Relaxed structures: WMoO6

In WMoO6, every O atom was replaced by S or Se. Each began in the structure of WMoO6, and the atoms and the lattice relaxed within its symmetry.

WMoO6 (P4/mmm), unstable to distortion according to a learned potential, relaxed in optB88-vdW (CP2K):
{"group": "P4/mmm", "cell": {"a": 3.812, "c": 7.625}, "sites": [["Mo", "1b", 0, 0, 0.5], ["O", "2e", 0, 0.5, 0.5], ["O", "2f", 0, 0.5, 0], ["O", "2g", 0, 0, 0.249], ["W", "1a", 0, 0, 0]]}

WMoS6 (P4/mmm), unstable to distortion according to a learned potential, relaxed in optB88-vdW (CP2K):
{"group": "P4/mmm", "cell": {"a": 4.68, "c": 9.372}, "sites": [["Mo", "1b", 0, 0, 0.5], ["S", "2e", 0, 0.5, 0.5], ["S", "2f", 0, 0.5, 0], ["S", "2g", 0, 0, 0.2481], ["W", "1a", 0, 0, 0]]}

WMoSe6 (P4/mmm), unstable to distortion according to a learned potential, relaxed in optB88-vdW (CP2K):
{"group": "P4/mmm", "cell": {"a": 4.959, "c": 9.932}, "sites": [["Mo", "1b", 0, 0, 0.5], ["Se", "2e", 0, 0.5, 0.5], ["Se", "2f", 0, 0.5, 0], ["Se", "2g", 0, 0, 0.248], ["W", "1a", 0, 0, 0]]}
